Relaxed structures: In5AlP4As2

Biaxial strain was applied to In5AlP4As2 in the (001) plane. Positive strain is tensile. Indices refer to the conventional cell of the ordered crystal (Cm). The atoms and the rest of the lattice relaxed, so that the only stress is the imposed one.

In5AlP4As2 (Cm), +1% biaxial strain in the (001) plane, relaxed in PBEsol (VASP):
{"group": "Cm", "cell": {"a": 21.701, "b": 4.197, "c": 7.161, "beta": 108.69}, "sites": [["Al", "2a", 0.1631, 0.5, 0.3306], ["As", "2a", 0.2839, 0.5, 0.4542], ["As", "2a", 0.4572, 0.5, 0.2918], ["In", "2a", 0.0028, 0.5, 0.5063], ["In", "2a", 0.004, 0, 0.9991], ["In", "2a", 0.1672, 0, 0.8308], ["In", "2a", 0.3298, 0.5, 0.1596], ["In", "2a", 0.3346, 0, 0.6681], ["P", "2a", 0.1271, 0.5, 0.6155], ["P", "2a", 0.1294, 0, 0.1421], ["P", "2a", 0.291, 0, 0.9563], ["P", "2a", 0.4598, 0, 0.7956]]}

In5AlP4As2 (Cm), +2% biaxial strain in the (001) plane, relaxed in PBEsol (VASP):
{"group": "Cm", "cell": {"a": 21.783, "b": 4.239, "c": 7.132, "beta": 107.96}, "sites": [["Al", "2a", 0.1633, 0.5, 0.3304], ["As", "2a", 0.2838, 0.5, 0.4551], ["As", "2a", 0.4571, 0.5, 0.2932], ["In", "2a", 0.003, 0.5, 0.5053], ["In", "2a", 0.0041, 0, 0.9982], ["In", "2a", 0.1674, 0, 0.8302], ["In", "2a", 0.33, 0.5, 0.158], ["In", "2a", 0.3347, 0, 0.6665], ["P", "2a", 0.127, 0.5, 0.6166], ["P", "2a", 0.1291, 0, 0.1429], ["P", "2a", 0.2909, 0, 0.9569], ["P", "2a", 0.4597, 0, 0.7967]]}

In5AlP4As2 (Cm), +3% biaxial strain in the (001) plane, relaxed in PBEsol (VASP):
{"group": "Cm", "cell": {"a": 21.869, "b": 4.28, "c": 7.106, "beta": 107.24}, "sites": [["Al", "2a", 0.1634, 0.5, 0.33], ["As", "2a", 0.2838, 0.5, 0.4561], ["As", "2a", 0.4569, 0.5, 0.2946], ["In", "2a", 0.0031, 0.5, 0.5042], ["In", "2a", 0.0041, 0, 0.9974], ["In", "2a", 0.1676, 0, 0.8295], ["In", "2a", 0.3301, 0.5, 0.1567], ["In", "2a", 0.3348, 0, 0.6652], ["P", "2a", 0.1268, 0.5, 0.6175], ["P", "2a", 0.1289, 0, 0.1435], ["P", "2a", 0.2908, 0, 0.9576], ["P", "2a", 0.4596, 0, 0.7978]]}

In5AlP4As2 (Cm), +3% biaxial strain in the (001) plane, other dimensions held, relaxed in PBEsol (VASP):
{"group": "Cm", "cell": {"a": 22.018, "b": 4.28, "c": 7.215, "beta": 108.06}, "sites": [["Al", "2a", 0.1634, 0.5, 0.331], ["As", "2a", 0.2841, 0.5, 0.4548], ["As", "2a", 0.4573, 0.5, 0.293], ["In", "2a", 0.0029, 0.5, 0.5054], ["In", "2a", 0.0039, 0, 0.9982], ["In", "2a", 0.1675, 0, 0.8304], ["In", "2a", 0.3301, 0.5, 0.1583], ["In", "2a", 0.3344, 0, 0.6672], ["P", "2a", 0.1269, 0.5, 0.6163], ["P", "2a", 0.129, 0, 0.1423], ["P", "2a", 0.2909, 0, 0.957], ["P", "2a", 0.4597, 0, 0.7961]]}
